Crystal record: Ta2MoSi (Ama2)

Ta2MoSi was modelled from V2MoSi (Ama2) by replacing V by Ta.

How was it computed?
The geometry is from r2SCAN (500 eV cutoff) under symmetry constraints. Values from the hybrid HSE06 and PBEsol follow a separate relaxation.

Computing times, on virtual CPUs of a shared AMD EPYC server
Method | k-points | One run
r2SCAN | 8×8×8 | 98 s on 1 CPU
PBEsol | 8×8×8 | 63 s on 1 CPU
r2SCAN+SOC | 8×8×8 | 1.7 min on 2 CPUs
HSE06 | 7×7×7 | 67 s on 6 CPUs
HSEsol | 7×7×7 | 68 s on 6 CPUs
One run is the wall time to compute the 8-atom cell from scratch, at fixed geometry with those k-points, plus any analysis of its bands, orbitals and charges, which differs between methods.

The resistivity is only the part that phonons cause in a perfect, ordered crystal, by the Boltzmann equation with harmonic phonons and no thermal expansion. In tests, half of 74 compounds measured 1.1 to 2 times r2SCAN's value, or 1.2 to 2.1 times PBEsol's, in part from their defects. A quarter measured more, carbides often several times as much, and a few about a third less than was computed. Spin-orbit coupling is left out, and can matter with Ta: in tests with Ta, W, Re, Ir and Pt, leaving it out put the resistivity 4 to 36% low. The mean over directions is the inverse of the mean conductivity, and is near a polycrystal's value. HSE06 tends to make a metal's bands too wide and its moments too large, so a GGA is often nearer to measurement.

Where are the atoms?
Orthorhombic, Ama2 (No. 40), with a = 5.047 Å, b = 7.095 Å, c = 7.080 Å
Si 4b (1/4, 0.247, 0.749)
Ta 4a (0, 0, 0.000), 4b (1/4, 0.374, 0.122)
Mo 4b (1/4, 0.125, 0.373)

What does the calculation predict?
Method | Formation energy (eV/atom) | Volume per atom (Å³) | Resistivity from phonons at 300 K (mean over directions), in μΩ cm | Bulk modulus (GPa)
r2SCAN | −0.382 | 15.84 | n/a | n/a
HSE06 | −0.422 | 15.79 | n/a | n/a
PBEsol | −0.394 | 15.61 | 79.4 | 232

It has no band gap in r2SCAN, and the states at the Fermi level are mainly Ta d and Mo d. It has none in HSE06 or HSEsol either.

What is known of its stability?
At 0 K, r2SCAN finds no imaginary vibration in a supercell of 216 atoms.